Relaxed structures: V3Au

Superlattices of V3Au and Cr3Au were built with (111) interfaces. Each has n planes of V and then n of Cr, and n was varied. Each stands free: its atoms and lattice relaxed, so the two kinds of layer share one in-plane lattice. The two pure crystals are given unstrained, in the same structure.

V3Au (Pm-3n), relaxed in PBEsol (VASP):
{"group": "Pm-3n", "cell": {"a": 4.808}, "sites": [["Au", "2a", 0, 0, 0], ["V", "6c", 0, 0.5, 0.25]]}
